Relaxed structures: CaAl2Si2

Films of CaAl2Si2 with (11-20) faces were cut to different thicknesses. Each has the bulk's composition, and bare surfaces. The in-plane lattice was held at the bulk's, and all atoms relaxed.

The (11-20) surface of CaAl2Si2 (P-3m1), 4.2 Å film, relaxed in PBE (Quantum ESPRESSO):
10
Lattice="7.0819 0 0 0 7.196 0 0 0 15.0797" pbc="T T F"
Si 5.181 1.208 6.319
Si 1.901 5.988 6.319
Al 2.705 1.079 6.798
Ca 0 3.598 6.806
Al 4.377 6.117 6.798
Ca 0 0 8.273
Al 4.377 2.519 8.282
Al 2.705 4.677 8.282
Si 1.901 2.39 8.761
Si 5.181 4.806 8.761

The (11-20) surface of CaAl2Si2 (P-3m1), 6.2 Å film, relaxed in PBE (Quantum ESPRESSO):
15
Lattice="7.0819 0 0 0 7.196 0 0 0 17.1595" pbc="T T F"
Si 5.122 1.281 6.307
Si 1.96 5.915 6.307
Ca 0 3.598 6.539
Al 2.704 1.045 6.725
Al 4.377 6.151 6.725
Ca 0 0 8.58
Al 4.519 2.258 8.58
Si 1.846 2.499 8.58
Si 5.236 4.697 8.58
Al 2.563 4.938 8.58
Al 2.704 1.045 10.434
Al 4.377 6.151 10.434
Ca 0 3.598 10.621
Si 5.122 1.281 10.852
Si 1.96 5.915 10.852

The (11-20) surface of CaAl2Si2 (P-3m1), 8.3 Å film, relaxed in PBE (Quantum ESPRESSO):
20
Lattice="7.0819 0 0 0 7.196 0 0 0 19.2392" pbc="T T F"
Si 5.12 1.277 6.334
Si 1.962 5.919 6.334
Ca 0 3.598 6.64
Al 2.71 1.053 6.741
Al 4.372 6.143 6.741
Ca 0 0 8.43
Al 4.464 2.365 8.547
Al 2.618 4.831 8.547
Si 1.844 2.44 8.612
Si 5.238 4.756 8.612
Si 5.238 1.158 10.627
Si 1.844 6.038 10.627
Al 2.618 1.233 10.692
Al 4.464 5.963 10.692
Ca 0 3.598 10.809
Al 4.372 2.545 12.498
Al 2.71 4.651 12.498
Ca 0 0 12.6
Si 1.962 2.321 12.905
Si 5.12 4.875 12.905
